Relaxed structures: HgS

In HgS, one Hg atom in 27 was replaced by Ga, Ag or Au. All runs used one cell of 54 atoms, in which the atoms and the lattice relaxed.

Ga substituting for Hg in HgS (F-43m), 1 in 27, relaxed in r2SCAN:
{"group": "F-43m", "cell": {"a": 17.765}, "sites": [["Ga", "4a", 0, 0, 0], ["Hg", "16e", 0.1667, 0.1667, 0.3333], ["Hg", "16e", 0.167, 0.167, 0.667], ["Hg", "24f", 0, 0, 0.3344], ["Hg", "48h", 0.0012, 0.1662, 0.1662], ["S", "4c", 0.25, 0.25, 0.25], ["S", "16e", 0.0757, 0.0757, 0.9243], ["S", "16e", 0.0836, 0.0836, 0.5836], ["S", "24g", 0.0826, 0.25, 0.75], ["S", "48h", 0.0829, 0.0829, 0.2502]]}

Ga substituting for Hg in HgS (F-43m), 1 in 27, relaxed in PBEsol:
{"group": "F-43m", "cell": {"a": 17.61}, "sites": [["Ga", "4a", 0, 0, 0], ["Hg", "16e", 0.1667, 0.1667, 0.3333], ["Hg", "16e", 0.167, 0.167, 0.667], ["Hg", "24f", 0, 0, 0.3343], ["Hg", "48h", 0.001, 0.1662, 0.1662], ["S", "4c", 0.25, 0.25, 0.25], ["S", "16e", 0.0765, 0.0765, 0.9235], ["S", "16e", 0.0836, 0.0836, 0.5836], ["S", "24g", 0.0826, 0.25, 0.75], ["S", "48h", 0.083, 0.083, 0.2502]]}

Ga substituting for Hg in HgS (F-43m), 1 in 27, relaxed in r2SCAN+D3(BJ):
{"group": "F-43m", "cell": {"a": 17.67}, "sites": [["Ga", "4a", 0, 0, 0], ["Hg", "16e", 0.1667, 0.1667, 0.3333], ["Hg", "16e", 0.1669, 0.1669, 0.6669], ["Hg", "24f", 0, 0, 0.3345], ["Hg", "48h", 0.001, 0.1662, 0.1662], ["S", "4c", 0.25, 0.25, 0.25], ["S", "16e", 0.0758, 0.0758, 0.9242], ["S", "16e", 0.0836, 0.0836, 0.5836], ["S", "24g", 0.0826, 0.25, 0.75], ["S", "48h", 0.0829, 0.0829, 0.2502]]}

Ag substituting for Hg in HgS (F-43m), 1 in 27, spin-polarized, relaxed in r2SCAN:
{"group": "F-43m", "cell": {"a": 17.755}, "sites": [["Ag", "4a", 0, 0, 0], ["Hg", "16e", 0.1666, 0.1666, 0.3334], ["Hg", "16e", 0.1668, 0.1668, 0.6668], ["Hg", "24f", 0, 0, 0.3327], ["Hg", "48h", 0.0016, 0.1653, 0.8347], ["S", "4c", 0.25, 0.25, 0.25], ["S", "16e", 0.0817, 0.0817, 0.9183], ["S", "16e", "1/12", "1/12", "7/12"], ["S", "24g", 0.083, 0.25, 0.75], ["S", "48h", 0.0835, 0.0835, 0.2496]]}

Ag substituting for Hg in HgS (F-43m), 1 in 27, spin-polarized, relaxed in PBEsol:
{"group": "F-43m", "cell": {"a": 17.594}, "sites": [["Ag", "4a", 0, 0, 0], ["Hg", "16e", 0.1666, 0.1666, 0.3334], ["Hg", "16e", 0.1668, 0.1668, 0.6668], ["Hg", "24f", 0, 0, 0.3327], ["Hg", "48h", 0.0017, 0.1653, 0.8347], ["S", "4c", 0.25, 0.25, 0.25], ["S", "16e", 0.0812, 0.0812, 0.9188], ["S", "16e", 0.0833, 0.0833, 0.5833], ["S", "24g", 0.0829, 0.25, 0.75], ["S", "48h", 0.0835, 0.0835, 0.2495]]}

Ag substituting for Hg in HgS (F-43m), 1 in 27, spin-polarized, relaxed in r2SCAN+D3(BJ):
{"group": "F-43m", "cell": {"a": 17.66}, "sites": [["Ag", "4a", 0, 0, 0], ["Hg", "16e", 0.1666, 0.1666, 0.3334], ["Hg", "16e", 0.1668, 0.1668, 0.6668], ["Hg", "24f", 0, 0, 0.3327], ["Hg", "48h", 0.0017, 0.1653, 0.8347], ["S", "4c", 0.25, 0.25, 0.25], ["S", "16e", 0.0816, 0.0816, 0.9184], ["S", "16e", 0.0833, 0.0833, 0.5833], ["S", "24g", 0.0829, 0.25, 0.75], ["S", "48h", 0.0835, 0.0835, 0.2495]]}

Au substituting for Hg in HgS (F-43m), 1 in 27, spin-polarized, relaxed in r2SCAN:
{"group": "F-43m", "cell": {"a": 17.751}, "sites": [["Au", "4a", 0, 0, 0], ["Hg", "16e", 0.1666, 0.1666, 0.3334], ["Hg", "16e", 0.1667, 0.1667, 0.6667], ["Hg", "24f", 0, 0, 0.3329], ["Hg", "48h", 0.0015, 0.1654, 0.8346], ["S", "4c", 0.25, 0.25, 0.25], ["S", "16e", 0.0804, 0.0804, 0.9196], ["S", "16e", 0.0833, 0.0833, 0.5833], ["S", "24g", 0.083, 0.25, 0.75], ["S", "48h", 0.0834, 0.0834, 0.2495]]}

Au substituting for Hg in HgS (F-43m), 1 in 27, spin-polarized, relaxed in PBEsol:
{"group": "F-43m", "cell": {"a": 17.592}, "sites": [["Au", "4a", 0, 0, 0], ["Hg", "16e", 0.1666, 0.1666, 0.3334], ["Hg", "16e", 0.1668, 0.1668, 0.6668], ["Hg", "24f", 0, 0, 0.3329], ["Hg", "48h", 0.0015, 0.1654, 0.8346], ["S", "4c", 0.25, 0.25, 0.25], ["S", "16e", 0.0802, 0.0802, 0.9198], ["S", "16e", 0.0833, 0.0833, 0.5833], ["S", "24g", 0.083, 0.25, 0.75], ["S", "48h", 0.0834, 0.0834, 0.2495]]}

Au substituting for Hg in HgS (F-43m), 1 in 27, spin-polarized, relaxed in r2SCAN+D3(BJ):
{"group": "F-43m", "cell": {"a": 17.657}, "sites": [["Au", "4a", 0, 0, 0], ["Hg", "16e", 0.1666, 0.1666, 0.3334], ["Hg", "16e", 0.1667, 0.1667, 0.6667], ["Hg", "24f", 0, 0, 0.3329], ["Hg", "48h", 0.0015, 0.1654, 0.8346], ["S", "4c", 0.25, 0.25, 0.25], ["S", "16e", 0.0804, 0.0804, 0.9196], ["S", "16e", 0.0833, 0.0833, 0.5833], ["S", "24g", 0.083, 0.25, 0.75], ["S", "48h", 0.0834, 0.0834, 0.2495]]}
